Computed properties of BaPdCuSb2 (P4/nmm)

The starting structure is a calculated one from the Open Quantum Materials Database.

Our DFT code relaxed the cell in r2SCAN, with our DFT code's soft PAW datasets, plane waves to 500 eV, Gaussian smearing of 0.1 eV. A copy was also relaxed with PBEsol (our DFT code) and the machine-learned potential PET-MAD-S 1.6.

Computing times, on virtual CPUs of a shared AMD EPYC server
Method | k-points | One run
r2SCAN (our DFT code) | 7×7×3 | 76 s on 1 CPU
r2SCAN (VASP) | 7×7×3 | not given
PBEsol (our DFT code) | 7×7×3 | 36 s on 1 CPU
TM (VASP) | 7×7×3 | not given
r2SCAN+SOC (our DFT code) | 7×7×3 | 2.2 min on 4 CPUs
HSE06 (our DFT code) | 7×7×3 | 82 s on 8 CPUs
PET-MAD-S 1.6 | n/a | under 1 s on 1 CPU
PBEsol+DMFT (w2dynamics) | 8×8×4 | not given
One run is the wall time to compute the 10-atom cell from scratch, at fixed geometry with those k-points, plus any analysis of its bands, orbitals and charges, which differs between methods. DMFT's k-points and times are for primitive cells, which can have fewer atoms, and one run covers its bands and all the iterations of its loop.

The density of states is a broadened average over interpolated bands, and can be 20% or more from the value at the Fermi level itself.

Property | Method and value
Formation energy (eV/atom) | r2SCAN gives −0.719, PBEsol gives −0.673, PET-MAD-S 1.6 gives −0.718
Volume per atom (Å³) | r2SCAN gives 24.16, PBEsol gives 23.29, PET-MAD-S 1.6 gives 24.08
Bulk modulus (GPa) | PBEsol gives 77
Density of states at E_F (states/eV per atom) | r2SCAN gives 0.35, PBEsol gives 0.35
Highest phonon at Γ (cm⁻¹) | PBEsol gives 172, PET-MAD-S 1.6 gives 160

It has no band gap in r2SCAN. It has none in HSE06 either. With 10×10×4 k-points in place of 7×7×3, r2SCAN gives a density of states at E_F of 0.38 states/eV per atom. Dynamical mean-field theory (PBEsol+DMFT in w2dynamics; U = 5.1 eV and J = 0.7 eV on Pd d; a static U of 2 eV on Sb p) describes the paramagnet at 600 K. Such results depend on U and J, and some true Mott insulators stay metals. The paramagnet is a Fermi liquid. It has a mass enhancement of 1.0 and no large unscreened d moment.

At 0 K, PBEsol finds no imaginary vibration at the zone centre, though PET-MAD-S 1.6 finds a vibration that is very soft or unstable.

The crystal is tetragonal, P4/nmm (No. 129, origin choice 1), with a = 4.713 Å, c = 10.878 Å. Its sites are Cu 2a (0, 0, 0); Pd 2c (0, 1/2, 0.3763); Sb 2b (0, 0, 1/2), 2c (0, 1/2, 0.1233); Ba 2c (1/2, 0, 0.2408).